Relaxed structures: ZrAl2

Films of ZrAl2 with (10-10) faces were cut to different thicknesses. Each has the bulk's composition, and bare surfaces. The in-plane lattice was held at the bulk's, and all atoms relaxed.

The (10-10) surface of ZrAl2 (P63/mmc), 4.6 Å film, relaxed in r2SCAN (VASP):
12
Lattice="5.2752 0 0 0 8.7389 0 0 0 16.1076" pbc="T T F"
Al 2.638 2.185 6.393
Zr 0 0.594 6.712
Zr 0 3.776 6.712
Al 1.254 6.554 7.242
Al 4.022 6.554 7.242
Al 2.638 0 8.054
Al 2.638 4.369 8.054
Al 1.254 2.185 8.865
Al 4.022 2.185 8.865
Zr 0 4.963 9.396
Zr 0 8.145 9.396
Al 2.638 6.554 9.714

The (10-10) surface of ZrAl2 (P63/mmc), 4.6 Å film, relaxed in PBEsol (VASP):
12
Lattice="5.2542 0 0 0 8.7085 0 0 0 16.1076" pbc="T T F"
Al 2.627 2.177 6.383
Zr 0 0.603 6.738
Zr 0 3.751 6.738
Al 1.252 6.531 7.226
Al 4.003 6.531 7.226
Al 2.627 0 8.054
Al 2.627 4.354 8.054
Al 1.252 2.177 8.882
Al 4.003 2.177 8.882
Zr 0 4.958 9.37
Zr 0 8.105 9.37
Al 2.627 6.531 9.724

The (10-10) surface of ZrAl2 (P63/mmc), 9.1 Å film, relaxed in r2SCAN (VASP):
24
Lattice="5.2752 0 0 0 8.7389 0 0 0 20.6578" pbc="T T F"
Al 2.638 2.185 6.324
Zr 0 0.636 6.665
Zr 0 3.733 6.665
Al 1.24 6.554 7.237
Al 4.035 6.554 7.237
Al 2.638 0.001 8.023
Al 2.638 4.368 8.023
Al 1.287 2.185 8.824
Al 3.988 2.185 8.824
Zr 0 4.932 9.527
Zr 0 8.177 9.527
Al 2.638 6.554 9.576
Zr 2.638 0.562 11.13
Al 0 2.185 11.082
Zr 2.638 3.807 11.13
Al 1.35 6.554 11.834
Al 3.925 6.554 11.834
Al 0 4.37 12.635
Al 0 8.738 12.635
Al 1.397 2.185 13.421
Al 3.878 2.185 13.421
Zr 2.638 5.006 13.993
Zr 2.638 8.103 13.993
Al 0 6.554 14.334

The (10-10) surface of ZrAl2 (P63/mmc), 9.1 Å film, relaxed in PBEsol (VASP):
24
Lattice="5.2542 0 0 0 8.7085 0 0 0 20.6578" pbc="T T F"
Al 2.627 2.177 6.316
Zr 0 0.644 6.697
Zr 0 3.71 6.697
Al 1.235 6.531 7.23
Al 4.019 6.531 7.23
Al 2.627 0.002 8.027
Al 2.627 4.352 8.027
Al 1.283 2.177 8.832
Al 3.971 2.177 8.832
Zr 0 4.919 9.53
Zr 0 8.144 9.53
Al 2.627 6.531 9.573
Zr 2.627 0.565 11.128
Al 0 2.177 11.085
Zr 2.627 3.789 11.128
Al 1.344 6.531 11.825
Al 3.91 6.531 11.825
Al 0 4.356 12.631
Al 0 8.707 12.631
Al 1.392 2.177 13.428
Al 3.862 2.177 13.428
Zr 2.627 4.998 13.961
Zr 2.627 8.065 13.961
Al 0 6.531 14.342

The (10-10) surface of ZrAl2 (P63/mmc), 13.7 Å film, relaxed in r2SCAN (VASP):
36
Lattice="5.2752 0 0 0 8.7389 0 0 0 25.2081" pbc="T T F"
Al 2.638 2.185 6.308
Zr 0 0.648 6.656
Zr 0 3.722 6.656
Al 1.241 6.554 7.223
Al 4.035 6.554 7.223
Al 2.638 4.371 8.018
Al 2.638 8.737 8.018
Al 1.292 2.185 8.807
Al 3.983 2.185 8.807
Zr 0 4.927 9.528
Zr 0 8.181 9.528
Al 2.638 6.554 9.562
Al 0 2.185 11.047
Zr 2.638 0.576 11.096
Zr 2.638 3.793 11.096
Al 1.352 6.554 11.808
Al 3.923 6.554 11.808
Al 0 0 12.604
Al 0 4.369 12.604
Al 1.352 2.185 13.4
Al 3.923 2.185 13.4
Zr 2.638 4.946 14.112
Zr 2.638 8.163 14.112
Al 0 6.554 14.161
Al 2.638 2.185 15.646
Zr 0 0.558 15.68
Zr 0 3.812 15.68
Al 1.292 6.554 16.401
Al 3.983 6.554 16.401
Al 2.638 0.002 17.19
Al 2.638 4.368 17.19
Al 1.241 2.185 17.985
Al 4.035 2.185 17.985
Zr 0 5.017 18.552
Zr 0 8.091 18.552
Al 2.638 6.554 18.901

The (10-10) surface of ZrAl2 (P63/mmc), 13.7 Å film, relaxed in PBEsol (VASP):
36
Lattice="5.2542 0 0 0 8.7085 0 0 0 25.2081" pbc="T T F"
Al 2.627 2.177 6.309
Zr 0 0.651 6.697
Zr 0 3.703 6.697
Al 1.236 6.531 7.226
Al 4.019 6.531 7.226
Al 2.627 4.356 8.031
Al 2.627 8.707 8.031
Al 1.288 2.177 8.822
Al 3.966 2.177 8.822
Zr 0 4.912 9.541
Zr 0 8.15 9.541
Al 2.627 6.531 9.569
Zr 2.627 0.574 11.103
Al 0 2.177 11.053
Zr 2.627 3.78 11.103
Al 1.348 6.531 11.809
Al 3.906 6.531 11.809
Al 0 0 12.604
Al 0 4.354 12.604
Al 1.348 2.177 13.399
Al 3.906 2.177 13.399
Zr 2.627 4.929 14.105
Zr 2.627 8.134 14.105
Al 0 6.531 14.155
Al 2.627 2.177 15.639
Zr 0 0.558 15.667
Zr 0 3.796 15.667
Al 1.288 6.531 16.386
Al 3.966 6.531 16.386
Al 2.627 0.002 17.177
Al 2.627 4.353 17.177
Al 1.236 2.177 17.982
Al 4.019 2.177 17.982
Zr 0 5.006 18.511
Zr 0 8.057 18.511
Al 2.627 6.531 18.899
